Relaxed structures: NaCu4S4

In NaCu4S4, a fraction x of the S atoms was replaced by Se. Every composition used one cell of 9 atoms with 4 of these sites, and the atoms and the lattice relaxed.

NaCu4SeS3 (P3m1), relaxed in PBEsol (VASP):
{"group": "P3m1", "cell": {"a": 3.804, "c": 12.183}, "sites": [["Cu", "1b", "1/3", "2/3", 0.1539], ["Cu", "1b", "1/3", "2/3", 0.6889], ["Cu", "1c", "2/3", "1/3", 0.3129], ["Cu", "1c", "2/3", "1/3", 0.84], ["Na", "1a", 0, 0, 0.4987], ["S", "1a", 0, 0, 0.0966], ["S", "1b", "1/3", "2/3", 0.343], ["S", "1c", "2/3", "1/3", 0.6546], ["Se", "1a", 0, 0, 0.9114]]}

NaCu4Se2S2 (P3m1), relaxed in PBEsol (VASP):
{"group": "P3m1", "cell": {"a": 3.849, "c": 12.311}, "sites": [["Cu", "1b", "1/3", "2/3", 0.1492], ["Cu", "1b", "1/3", "2/3", 0.691], ["Cu", "1c", "2/3", "1/3", 0.292], ["Cu", "1c", "2/3", "1/3", 0.8435], ["Na", "1a", 0, 0, 0.5092], ["S", "1a", 0, 0, 0.0956], ["S", "1c", "2/3", "1/3", 0.66], ["Se", "1a", 0, 0, 0.9111], ["Se", "1b", "1/3", "2/3", 0.3483]]}

NaCu4Se3S (P3m1), relaxed in PBEsol (VASP):
{"group": "P3m1", "cell": {"a": 3.902, "c": 12.424}, "sites": [["Cu", "1b", "1/3", "2/3", 0.1513], ["Cu", "1b", "1/3", "2/3", 0.706], ["Cu", "1c", "2/3", "1/3", 0.2918], ["Cu", "1c", "2/3", "1/3", 0.8542], ["Na", "1a", 0, 0, 0.5014], ["S", "1a", 0, 0, 0.9048], ["Se", "1a", 0, 0, 0.0884], ["Se", "1b", "1/3", "2/3", 0.3448], ["Se", "1c", "2/3", "1/3", 0.6572]]}

NaCu4Se4 (P-3m1), unstable to distortion according to a learned potential, relaxed in PBEsol (VASP):
{"group": "P-3m1", "cell": {"a": 3.946, "c": 12.576}, "sites": [["Cu", "2d", "1/3", "2/3", 0.1556], ["Cu", "2d", "1/3", "2/3", 0.7014], ["Na", "1b", 0, 0, 0.5], ["Se", "2c", 0, 0, 0.0961], ["Se", "2d", "1/3", "2/3", 0.3468]]}
